Relaxed structures: La2PbSnO6

In La2PbSnO6, every Pb atom was replaced by Ca or Sr. Each began in the structure of La2PbSnO6, and the atoms and the lattice relaxed within its symmetry.

La2PbSnO6 (R-3), relaxed in LDA (Quantum ESPRESSO):
{"group": "R-3", "cell": {"a": 6.109, "c": 14.283}, "sites": [["La", "6c", 0, 0, 0.2261], ["O", "18f", 0.0136, 0.7383, 0.0877], ["Pb", "3b", 0, 0, 0.5], ["Sn", "3a", 0, 0, 0]]}

La2PbSnO6 (R-3), relaxed in PBEsol+D3(BJ) (SIESTA):
{"group": "R-3", "cell": {"a": 6.153, "c": 14.366}, "sites": [["La", "6c", 0, 0, 0.2272], ["O", "18f", 0.0146, 0.7373, 0.0883], ["Pb", "3b", 0, 0, 0.5], ["Sn", "3a", 0, 0, 0]]}

La2CaSnO6 (R-3), relaxed in PBEsol (VASP):
{"group": "R-3", "cell": {"a": 5.944, "c": 14.113}, "sites": [["Ca", "3b", 0, 0, 0.5], ["La", "6c", 0, 0, 0.2335], ["O", "18f", 0.0339, 0.6248, 0.7538], ["Sn", "3a", 0, 0, 0]]}

La2CaSnO6 (R-3), relaxed in LDA (Quantum ESPRESSO):
{"group": "R-3", "cell": {"a": 5.889, "c": 13.888}, "sites": [["Ca", "3b", 0, 0, 0.5], ["La", "6c", 0, 0, 0.2362], ["O", "18f", 0.0312, 0.6207, 0.7534], ["Sn", "3a", 0, 0, 0]]}

La2SrSnO6 (R-3), relaxed in PBEsol (VASP):
{"group": "R-3", "cell": {"a": 6.107, "c": 14.434}, "sites": [["La", "6c", 0, 0, 0.2252], ["O", "18f", 0.0196, 0.7384, 0.0875], ["Sn", "3a", 0, 0, 0], ["Sr", "3b", 0, 0, 0.5]]}

La2SrSnO6 (R-3), relaxed in LDA (Quantum ESPRESSO):
{"group": "R-3", "cell": {"a": 6.054, "c": 14.201}, "sites": [["La", "6c", 0, 0, 0.2276], ["O", "18f", 0.0233, 0.7401, 0.0875], ["Sn", "3a", 0, 0, 0], ["Sr", "3b", 0, 0, 0.5]]}

La2SrSnO6 (R-3), relaxed in PBEsol+D3(BJ) (SIESTA):
{"group": "R-3", "cell": {"a": 6.092, "c": 14.27}, "sites": [["La", "6c", 0, 0, 0.2287], ["O", "18f", 0.0245, 0.7388, 0.088], ["Sn", "3a", 0, 0, 0], ["Sr", "3b", 0, 0, 0.5]]}

La2CaSnO6 (R-3), held on the lattice of La2PbSnO6, relaxed in PBEsol (VASP):
{"group": "R-3", "cell": {"a": 6.153, "c": 14.532}, "sites": [["Ca", "3b", 0, 0, 0.5], ["La", "6c", 0, 0, 0.2236], ["O", "18f", 0.0311, 0.7435, 0.0893], ["Sn", "3a", 0, 0, 0]]}

La2CaSnO6 (R-3), held on the lattice of La2PbSnO6, relaxed in LDA (Quantum ESPRESSO):
{"group": "R-3", "cell": {"a": 6.109, "c": 14.286}, "sites": [["Ca", "3b", 0, 0, 0.5], ["La", "6c", 0, 0, 0.2259], ["O", "18f", 0.0346, 0.7451, 0.0893], ["Sn", "3a", 0, 0, 0]]}

La2CaSnO6 (R-3), held on the lattice of La2PbSnO6, relaxed in r2SCAN (VASP):
{"group": "R-3", "cell": {"a": 6.176, "c": 14.533}, "sites": [["Ca", "3b", 0, 0, 0.5], ["La", "6c", 0, 0, 0.2261], ["O", "18f", 0.0326, 0.7445, 0.0881], ["Sn", "3a", 0, 0, 0]]}
